Relaxed structures: TiGeSi

Films of TiGeSi with (001) faces were cut to different thicknesses. Each has the bulk's composition, and bare surfaces. Indices refer to the conventional cell of the ordered crystal (P2/c). The in-plane lattice was held at the bulk's, and all atoms relaxed.

TiGeSi (P2/c), relaxed in PBEsol (GPAW):
{"group": "P2/c", "cell": {"a": 4.873, "b": 8.367, "c": 4.956, "beta": 119.4}, "sites": [["Ge", "2e", 0, 0.2064, 0.25], ["Ge", "2e", 0, 0.4535, 0.75], ["Si", "2f", 0.5, 0.0347, 0.25], ["Si", "2f", 0.5, 0.2872, 0.75], ["Ti", "2e", 0, 0.1234, 0.75], ["Ti", "2f", 0.5, 0.3738, 0.25]]}

The (001) surface of TiGeSi (P2/c), 4.3 Å film, relaxed in PBEsol (GPAW):
12
Lattice="4.8731 0 0 0 8.367 0 0 0 15.1589" pbc="T T F"
Ge 3.249 6.592 6.288
Ge 2.877 3.85 6.395
Si 0.477 8.197 6.478
Si 0.744 2.315 6.577
Ti 0.621 5.21 6.662
Ti 3.038 1.051 6.763
Ti 1.843 7.316 8.396
Ti 4.26 3.157 8.497
Si 4.137 6.052 8.582
Si 4.404 0.171 8.681
Ge 2.004 4.517 8.764
Ge 1.632 1.775 8.871

The (001) surface of TiGeSi (P2/c), 6.5 Å film, relaxed in PBEsol (GPAW):
18
Lattice="4.8731 0 0 0 8.367 0 0 0 17.3178" pbc="T T F"
Ge 3.312 3.73 6.267
Si 0.536 2.318 6.435
Ge 3.151 6.599 6.406
Ti 2.984 1.03 6.534
Ti 0.651 5.3 6.52
Si 0.475 8.123 6.533
Si 4.269 0.32 8.659
Ge 1.832 1.806 8.659
Ti 4.269 3.149 8.659
Ge 1.832 4.574 8.659
Si 4.269 5.979 8.659
Ti 1.832 7.36 8.659
Ti 0.681 1.03 10.784
Ti 3.013 5.3 10.798
Si 3.189 8.123 10.785
Si 3.128 2.318 10.882
Ge 0.514 6.599 10.912
Ge 0.353 3.73 11.05

The (001) surface of TiGeSi (P2/c), 8.6 Å film, relaxed in PBEsol (GPAW):
24
Lattice="4.8731 0 0 0 8.367 0 0 0 19.4767" pbc="T T F"
Ge 3.3 3.675 6.278
Ge 3.185 6.54 6.35
Si 0.59 2.4 6.512
Ti 0.655 5.241 6.475
Ti 2.993 1.032 6.605
Si 0.452 8.199 6.555
Ge 1.865 4.535 8.576
Si 4.277 5.97 8.574
Ti 1.852 7.327 8.552
Si 4.283 0.297 8.703
Ge 1.786 1.755 8.725
Ti 4.257 3.14 8.71
Ti 3.064 5.227 10.767
Ge 0.663 6.612 10.752
Si 3.038 8.07 10.774
Ti 0.596 1.04 10.925
Si 3.045 2.397 10.903
Ge 0.583 3.832 10.901
Si 1.996 0.168 12.921
Ti 4.328 7.335 12.872
Ti 1.793 3.126 13.002
Si 1.858 5.967 12.965
Ge 4.137 1.827 13.127
Ge 4.021 4.692 13.198
